Relaxed structures: CaLaPd2As2

In CaLaPd2As2, every Pd atom was replaced by Cu, Zn or Ag. Each began in the structure of CaLaPd2As2, and the atoms and the lattice relaxed within its symmetry.

CaLaPd2As2 (P-3m1), relaxed in optB88-vdW (VASP):
{"group": "P-3m1", "cell": {"a": 4.345, "c": 8.08}, "sites": [["As", "2d", "1/3", "2/3", 0.7475], ["Ca", "1a", 0, 0, 0], ["La", "1b", 0, 0, 0.5], ["Pd", "2d", "1/3", "2/3", 0.2375]]}

CaLaCu2As2 (P-3m1), relaxed in PBEsol (our DFT code):
{"group": "P-3m1", "cell": {"a": 4.124, "c": 8.171}, "sites": [["As", "2d", "1/3", "2/3", 0.7577], ["Ca", "1a", 0, 0, 0], ["Cu", "2d", "1/3", "2/3", 0.2549], ["La", "1b", 0, 0, 0.5]]}

CaLaCu2As2 (P-3m1), relaxed in optB88-vdW (VASP):
{"group": "P-3m1", "cell": {"a": 4.196, "c": 8.235}, "sites": [["As", "2d", "1/3", "2/3", 0.7607], ["Ca", "1a", 0, 0, 0], ["Cu", "2d", "1/3", "2/3", 0.2559], ["La", "1b", 0, 0, 0.5]]}

CaLaCu2As2 (P-3m1), relaxed in r2SCAN+SOC (our DFT code):
{"group": "P-3m1", "cell": {"a": 4.152, "c": 8.318}, "sites": [["As", "2d", "1/3", "2/3", 0.7593], ["Ca", "1a", 0, 0, 0], ["Cu", "2d", "1/3", "2/3", 0.2554], ["La", "1b", 0, 0, 0.5]]}

CaLaZn2As2 (P-3m1), relaxed in PBEsol (our DFT code):
{"group": "P-3m1", "cell": {"a": 4.14, "c": 8.745}, "sites": [["As", "2d", "1/3", "2/3", 0.7855], ["Ca", "1a", 0, 0, 0], ["La", "1b", 0, 0, 0.5], ["Zn", "2d", "1/3", "2/3", 0.2843]]}

CaLaZn2As2 (P-3m1), relaxed in optB88-vdW (VASP):
{"group": "P-3m1", "cell": {"a": 4.209, "c": 8.935}, "sites": [["As", "2d", "1/3", "2/3", 0.7932], ["Ca", "1a", 0, 0, 0], ["La", "1b", 0, 0, 0.5], ["Zn", "2d", "1/3", "2/3", 0.2901]]}

CaLaZn2As2 (P-3m1), relaxed in r2SCAN+SOC (our DFT code):
{"group": "P-3m1", "cell": {"a": 4.152, "c": 9.023}, "sites": [["As", "2d", "1/3", "2/3", 0.7902], ["Ca", "1a", 0, 0, 0], ["La", "1b", 0, 0, 0.5], ["Zn", "2d", "1/3", "2/3", 0.285]]}

CaLaAg2As2 (P-3m1), relaxed in PBEsol (our DFT code):
{"group": "P-3m1", "cell": {"a": 4.431, "c": 7.87}, "sites": [["Ag", "2d", "1/3", "2/3", 0.248], ["As", "2d", "1/3", "2/3", 0.7549], ["Ca", "1a", 0, 0, 0], ["La", "1b", 0, 0, 0.5]]}

CaLaAg2As2 (P-3m1), relaxed in optB88-vdW (VASP):
{"group": "P-3m1", "cell": {"a": 4.521, "c": 7.876}, "sites": [["Ag", "2d", "1/3", "2/3", 0.2477], ["As", "2d", "1/3", "2/3", 0.7582], ["Ca", "1a", 0, 0, 0], ["La", "1b", 0, 0, 0.5]]}

CaLaAg2As2 (P-3m1), relaxed in r2SCAN+SOC (our DFT code):
{"group": "P-3m1", "cell": {"a": 4.463, "c": 8.056}, "sites": [["Ag", "2d", "1/3", "2/3", 0.2509], ["As", "2d", "1/3", "2/3", 0.7584], ["Ca", "1a", 0, 0, 0], ["La", "1b", 0, 0, 0.5]]}

CaLaAg2As2 (P-3m1), held on the lattice of CaLaPd2As2, relaxed in r2SCAN (our DFT code):
{"group": "P-3m1", "cell": {"a": 4.312, "c": 8.145}, "sites": [["Ag", "2d", "1/3", "2/3", 0.25], ["As", "2d", "1/3", "2/3", 0.7605], ["Ca", "1a", 0, 0, 0], ["La", "1b", 0, 0, 0.5]]}

CaLaAg2As2 (P-3m1), held on the lattice of CaLaPd2As2, relaxed in PBEsol (our DFT code):
{"group": "P-3m1", "cell": {"a": 4.276, "c": 8.03}, "sites": [["Ag", "2d", "1/3", "2/3", 0.2468], ["As", "2d", "1/3", "2/3", 0.7558], ["Ca", "1a", 0, 0, 0], ["La", "1b", 0, 0, 0.5]]}

CaLaAg2As2 (P-3m1), held on the lattice of CaLaPd2As2, relaxed in optB88-vdW (VASP):
{"group": "P-3m1", "cell": {"a": 4.345, "c": 8.082}, "sites": [["Ag", "2d", "1/3", "2/3", 0.2501], ["As", "2d", "1/3", "2/3", 0.7619], ["Ca", "1a", 0, 0, 0], ["La", "1b", 0, 0, 0.5]]}

CaLaAg2As2 (P-3m1), held on the lattice of CaLaPd2As2, relaxed in r2SCAN+SOC (our DFT code):
{"group": "P-3m1", "cell": {"a": 4.312, "c": 8.147}, "sites": [["Ag", "2d", "1/3", "2/3", 0.25], ["As", "2d", "1/3", "2/3", 0.7604], ["Ca", "1a", 0, 0, 0], ["La", "1b", 0, 0, 0.5]]}
